Relaxed structures: BiSb3Se2Te4

In a sheet of BiSb3Se2Te4, a fraction x of the Bi atoms was replaced by Ga. Every composition used one cell of 20 atoms with 2 of these sites, and the atoms and the in-plane lattice relaxed.

A sheet of GaBiSb6Se4Te8, relaxed in PBEsol (VASP):
20
Lattice="8.3101 0 0 -4.155 7.1853 0 0 0 20.0302" pbc="T T F"
Te 2.078 1.18 6.47
Te 6.233 1.218 6.531
Te -0.038 4.769 6.513
Te 4.193 4.769 6.513
Sb 2.078 3.555 8.228
Sb 6.233 3.586 8.221
Sb 0.028 0.007 8.278
Sb 4.127 0.007 8.278
Se 2.078 5.965 9.969
Se 0.172 2.307 10.051
Se 3.983 2.307 10.051
Se -2.078 6.152 10.064
Ga 2.078 1.187 11.681
Bi 6.233 1.195 11.781
Sb 0.002 4.802 11.79
Sb 4.153 4.802 11.79
Te 0.175 0.05 13.388
Te 3.98 0.05 13.388
Te 2.078 3.441 13.359
Te -2.078 3.657 13.539

A sheet of GaSb3Se2Te4, relaxed in PBEsol (VASP):
20
Lattice="8.1913 0 0 -4.0957 7.1325 0 0 0 19.9083" pbc="T T F"
Te 2.048 1.235 6.439
Te 6.143 1.235 6.439
Te 0 4.726 6.488
Te 4.096 4.726 6.488
Sb 0 0.034 8.237
Sb 4.096 0.034 8.237
Sb 2.048 3.539 8.218
Sb 6.143 3.539 8.218
Se -2.048 6.125 9.998
Se 2.048 6.125 9.998
Se 0 2.229 10.053
Se 4.096 2.229 10.053
Ga 2.048 1.133 11.684
Ga 6.143 1.133 11.684
Sb 0 4.756 11.712
Sb 4.096 4.756 11.712
Te 0 0.11 13.21
Te 4.096 0.11 13.21
Te 2.048 3.413 13.296
Te 6.143 3.413 13.296
